Relaxed structures: In3GaAlSb5

Films of In3GaAlSb5 with (100) faces were cut to different thicknesses. Each has the bulk's composition, and bare surfaces. Indices refer to the conventional cell of the ordered crystal (Imm2). On the tetragonal axes of the simpler crystal in which Al and Ga aren't told apart, (100) is of the type {100}. The in-plane lattice was held at the bulk's, and all atoms relaxed.

The (100) surface of In3GaAlSb5 (Imm2), 4.5 Å film, relaxed in HSE06:
20
Lattice="4.5164 0 0 0 31.9596 0 0 0 15.256" pbc="T T F"
Sb 0 11.04 5.987
Sb 0 23.872 6.134
Sb 0 17.42 6.185
Sb 0 4.453 6.321
Sb 0 29.898 6.376
In 2.258 9.914 7.21
In 2.258 22.643 7.247
In 2.258 16.187 7.281
Ga 2.258 3.42 7.365
Al 2.258 28.939 7.491
Al 0 12.959 7.765
Ga 0 19.4 7.891
In 0 0.208 7.975
In 0 6.664 8.009
In 0 25.894 8.047
Sb 2.258 13.918 8.88
Sb 2.258 20.433 8.935
Sb 2.258 1.44 9.071
Sb 2.258 7.892 9.122
Sb 2.258 27.02 9.269

The (100) surface of In3GaAlSb5 (Imm2), 4.5 Å film, relaxed in PBEsol:
20
Lattice="4.5035 0 0 0 31.7843 0 0 0 15.256" pbc="T T F"
Sb 0 11.073 5.91
Sb 0 23.873 6.152
Sb 0 29.612 6.217
Sb 0 17.159 6.279
Sb 0 4.436 6.455
In 2.252 9.976 7.167
In 2.252 22.618 7.23
Ga 2.252 3.384 7.45
In 2.252 15.985 7.435
Al 2.252 28.752 7.431
In 0 0.093 7.821
Al 0 12.86 7.825
Ga 0 19.276 7.806
In 0 6.726 8.026
In 0 25.868 8.089
Sb 2.252 20.328 8.801
Sb 2.252 1.267 8.977
Sb 2.252 13.719 9.039
Sb 2.252 7.981 9.104
Sb 2.252 26.965 9.346

The (100) surface of In3GaAlSb5 (Imm2), 4.5 Å film, relaxed in r2SCAN:
20
Lattice="4.5199 0 0 0 31.9947 0 0 0 15.256" pbc="T T F"
Sb 0 11.044 5.986
Sb 0 23.895 6.127
Sb 0 17.447 6.196
Sb 0 4.456 6.323
Sb 0 29.925 6.383
In 2.26 9.92 7.212
In 2.26 22.672 7.25
In 2.26 16.214 7.294
Ga 2.26 3.432 7.364
Al 2.26 28.967 7.496
Al 0 12.969 7.76
Ga 0 19.429 7.892
In 0 0.217 7.962
In 0 6.675 8.006
In 0 25.918 8.044
Sb 2.26 13.927 8.873
Sb 2.26 20.453 8.933
Sb 2.26 1.45 9.06
Sb 2.26 7.898 9.129
Sb 2.26 27.042 9.27

The (100) surface of In3GaAlSb5 (Imm2), 6.8 Å film, relaxed in HSE06:
30
Lattice="4.5164 0 0 0 31.9596 0 0 0 17.512" pbc="T T F"
Sb 0 4.607 6.224
Sb 0 24.06 6.168
Sb 0 30.271 6.21
Sb 0 11.387 6.296
Sb 0 17.765 6.295
In 2.258 9.882 6.95
In 2.258 16.248 6.934
In 2.258 22.585 6.901
Ga 2.258 3.355 6.965
Al 2.258 29.03 6.966
Sb 2.258 1.389 8.756
In 0 5.963 8.756
Sb 2.258 7.703 8.756
Al 0 12.534 8.756
Sb 2.258 14.076 8.756
Ga 0 18.892 8.756
Sb 2.258 20.445 8.756
In 0 25.313 8.756
Sb 2.258 27.063 8.756
In 0 31.607 8.756
Ga 2.258 3.355 10.547
Al 2.258 29.03 10.546
In 2.258 9.882 10.562
In 2.258 16.248 10.578
In 2.258 22.585 10.611
Sb 0 11.387 11.216
Sb 0 17.765 11.217
Sb 0 4.607 11.288
Sb 0 24.06 11.344
Sb 0 30.271 11.302

The (100) surface of In3GaAlSb5 (Imm2), 6.8 Å film, relaxed in PBEsol:
30
Lattice="4.5035 0 0 0 31.7843 0 0 0 17.512" pbc="T T F"
Sb 0 4.59 6.224
Sb 0 23.931 6.169
Sb 0 30.124 6.208
Sb 0 11.332 6.289
Sb 0 17.679 6.296
In 2.252 22.465 6.927
Ga 2.252 3.352 6.985
In 2.252 9.838 6.976
In 2.252 16.167 6.958
Al 2.252 28.889 6.994
Sb 2.252 1.38 8.756
In 0 5.904 8.756
Sb 2.252 7.645 8.756
Al 0 12.438 8.756
Sb 2.252 13.983 8.756
Ga 0 18.758 8.756
Sb 2.252 20.31 8.756
In 0 25.142 8.756
Sb 2.252 26.895 8.756
In 0 31.419 8.756
Ga 2.252 3.352 10.527
In 2.252 9.838 10.536
Al 2.252 28.889 10.518
In 2.252 16.167 10.554
In 2.252 22.465 10.585
Sb 0 11.332 11.223
Sb 0 17.679 11.216
Sb 0 4.59 11.288
Sb 0 23.931 11.343
Sb 0 30.124 11.304

The (100) surface of In3GaAlSb5 (Imm2), 6.8 Å film, relaxed in r2SCAN:
30
Lattice="4.5199 0 0 0 31.9947 0 0 0 17.512" pbc="T T F"
Sb 0 4.599 6.22
Sb 0 24.091 6.162
Sb 0 30.304 6.204
Sb 0 11.398 6.294
Sb 0 17.796 6.295
In 2.26 16.275 6.935
In 2.26 22.614 6.9
Ga 2.26 3.355 6.965
In 2.26 9.892 6.953
Al 2.26 29.061 6.958
Sb 2.26 1.395 8.756
In 0 5.953 8.756
Sb 2.26 7.7 8.756
Al 0 12.549 8.756
Sb 2.26 14.094 8.756
Ga 0 18.914 8.756
Sb 2.26 20.468 8.756
In 0 25.338 8.756
Sb 2.26 27.097 8.756
In 0 31.639 8.756
Ga 2.26 3.355 10.547
In 2.26 9.892 10.559
In 2.26 16.275 10.577
In 2.26 22.614 10.612
Al 2.26 29.061 10.554
Sb 0 11.398 11.218
Sb 0 17.796 11.217
Sb 0 4.599 11.292
Sb 0 24.091 11.35
Sb 0 30.304 11.308

The (100) surface of In3GaAlSb5 (Imm2), 9.0 Å film, relaxed in HSE06:
40
Lattice="4.5164 0 0 0 31.9596 0 0 0 19.768" pbc="T T F"
Sb 0 11.364 6.149
Sb 0 4.531 6.183
Sb 0 17.786 6.209
Sb 0 24.095 6.175
Sb 0 30.264 6.295
In 2.258 9.955 6.996
In 2.258 16.336 6.996
In 2.258 22.688 7.05
Ga 2.258 3.387 7.092
Al 2.258 29.106 7.191
Al 0 12.636 8.502
In 0 6.103 8.556
Ga 0 19.014 8.581
Sb 2.258 14.125 8.704
In 0 25.459 8.666
In 0 31.766 8.714
Sb 2.258 7.795 8.766
Sb 2.258 20.507 8.812
Sb 2.258 1.505 8.95
Sb 2.258 27.153 8.983
Sb 0 11.173 10.785
Sb 0 17.485 10.818
Sb 0 4.527 10.956
Sb 0 23.774 11.002
In 2.258 9.48 11.102
In 2.258 15.786 11.054
Sb 0 30.105 11.064
Ga 2.258 3.035 11.187
In 2.258 22.083 11.212
Al 2.258 28.616 11.266
Al 0 13.127 12.577
In 0 6.708 12.718
Ga 0 19.367 12.676
In 0 0.356 12.772
In 0 25.934 12.773
Sb 2.258 14.284 13.473
Sb 2.258 1.806 13.559
Sb 2.258 8.116 13.593
Sb 2.258 20.511 13.585
Sb 2.258 27.344 13.619

The (100) surface of In3GaAlSb5 (Imm2), 9.0 Å film, relaxed in PBEsol:
40
Lattice="4.5035 0 0 0 31.7843 0 0 0 19.768" pbc="T T F"
Sb 0 4.533 6.184
Sb 0 11.312 6.176
Sb 0 17.675 6.24
Sb 0 23.939 6.159
Sb 0 30.119 6.265
Ga 2.252 3.403 7.101
In 2.252 9.921 7.058
In 2.252 16.245 7.063
In 2.252 22.557 7.075
Al 2.252 28.973 7.188
Al 0 12.549 8.54
In 0 6.064 8.57
Ga 0 18.894 8.6
In 0 25.304 8.635
In 0 31.597 8.688
Sb 2.252 7.747 8.8
Sb 2.252 14.033 8.756
Sb 2.252 20.374 8.825
Sb 2.252 1.505 8.931
Sb 2.252 26.991 8.95
Sb 0 11.099 10.818
Sb 0 17.397 10.837
Sb 0 4.482 10.943
Sb 0 23.64 10.968
Sb 0 29.925 11.012
In 2.252 9.412 11.133
In 2.252 15.705 11.08
Ga 2.252 3.002 11.168
In 2.252 21.956 11.198
Al 2.252 28.441 11.228
Al 0 13.081 12.58
In 0 0.353 12.705
In 0 6.665 12.693
Ga 0 19.295 12.667
In 0 25.813 12.71
Sb 2.252 1.783 13.528
Sb 2.252 14.227 13.503
Sb 2.252 8.047 13.609
Sb 2.252 20.425 13.584
Sb 2.252 27.204 13.592

The (100) surface of In3GaAlSb5 (Imm2), 9.0 Å film, relaxed in r2SCAN:
40
Lattice="4.5199 0 0 0 31.9947 0 0 0 19.768" pbc="T T F"
Sb 0 4.536 6.181
Sb 0 11.383 6.161
Sb 0 17.81 6.218
Sb 0 24.116 6.164
Sb 0 30.302 6.279
In 2.26 9.969 7.004
In 2.26 16.356 7.003
In 2.26 22.709 7.044
Ga 2.26 3.399 7.087
Al 2.26 29.139 7.166
Al 0 12.649 8.52
In 0 6.102 8.563
Ga 0 19.03 8.59
Sb 2.26 14.141 8.712
In 0 25.481 8.658
In 0 31.804 8.706
Sb 2.26 7.799 8.768
Sb 2.26 20.521 8.806
Sb 2.26 1.514 8.936
Sb 2.26 27.184 8.96
Sb 0 11.186 10.809
Sb 0 17.512 10.832
Sb 0 4.523 10.962
Sb 0 23.797 11
In 2.26 9.483 11.11
In 2.26 15.807 11.062
Sb 0 30.138 11.056
Ga 2.26 3.032 11.178
In 2.26 22.1 11.205
Al 2.26 28.646 11.248
Al 0 13.142 12.602
In 0 6.711 12.724
Ga 0 19.396 12.682
In 0 0.359 12.765
In 0 25.967 12.764
Sb 2.26 14.305 13.489
Sb 2.26 1.812 13.55
Sb 2.26 8.118 13.604
Sb 2.26 20.534 13.587
Sb 2.26 27.381 13.607
